Crystal record: SbAl4PAs4 (R3m)

SbAl4PAs4 was derived from InAl4PAs4 (R3m; itself made from AlAs by substitution) by replacing In by Sb.

The geometry is from r2SCAN (VASP, 450 eV cutoff) under symmetry constraints. Values from PBEsol (VASP) and the machine-learned potential MACE-MPA-0 follow a separate relaxation.

Computing times, on virtual CPUs of a shared Intel Xeon server
Method | k-points | One run
r2SCAN (VASP) | 8×8×8 | 4.9 min on 2 CPUs
PBEsol (VASP) | 8×8×8 | 3.8 min on 1 CPU
HLE17 (VASP) | 8×8×8 | 8.8 min on 1 CPU
SCAN (VASP) | 8×8×8 | 3.4 min on 6 CPUs
MACE-MPA-0 | n/a | under 1 s on 1 CPU
One run is the wall time to compute the 10-atom cell from scratch, at fixed geometry with those k-points, plus any analysis of its bands, orbitals and charges, which differs between methods.

A machine-learned potential finds that this structure, once disturbed, distorts and gains at least 56 meV per atom. The formation energy's elemental references include orthorhombic P. The density of states is a broadened average over interpolated bands, and can be 20% or more from the value at the Fermi level itself.

data_SbAl4PAs4
_symmetry_space_group_name_H-M 'R3m'
_symmetry_Int_Tables_number 160
_cell_length_a 3.993
_cell_length_b 3.993
_cell_length_c 52.631
_cell_angle_alpha 90
_cell_angle_beta 90
_cell_angle_gamma 120
loop_
_atom_site_label
_atom_site_fract_x
_atom_site_fract_y
_atom_site_fract_z
Al1 0 0 0.591
Al2 0 0 0.1988
Al3 0 0 0.8029
Al4 0 0 0.4071
P1 0 0 0.5452
As1 0 0 0.9396
As2 0 0 0.1514
As3 0 0 0.7554
As4 0 0 0.3598
Sb1 0 0 0.9988

Property | Method and value
Formation energy (eV/atom) | r2SCAN gives −0.391, PBEsol gives −0.241, MACE-MPA-0 gives −0.323
Volume per atom (Å³) | r2SCAN gives 24.22, PBEsol gives 24.08, MACE-MPA-0 gives 24.50
Density of states at E_F (states/eV per atom) | r2SCAN gives 0.31, PBEsol gives 0.33
Highest phonon at Γ (cm⁻¹) | PBEsol gives 407, MACE-MPA-0 gives 386

It has no band gap in r2SCAN.

At 0 K, PBEsol finds it unstable, with imaginary vibration at the zone centre (down to 30i cm⁻¹).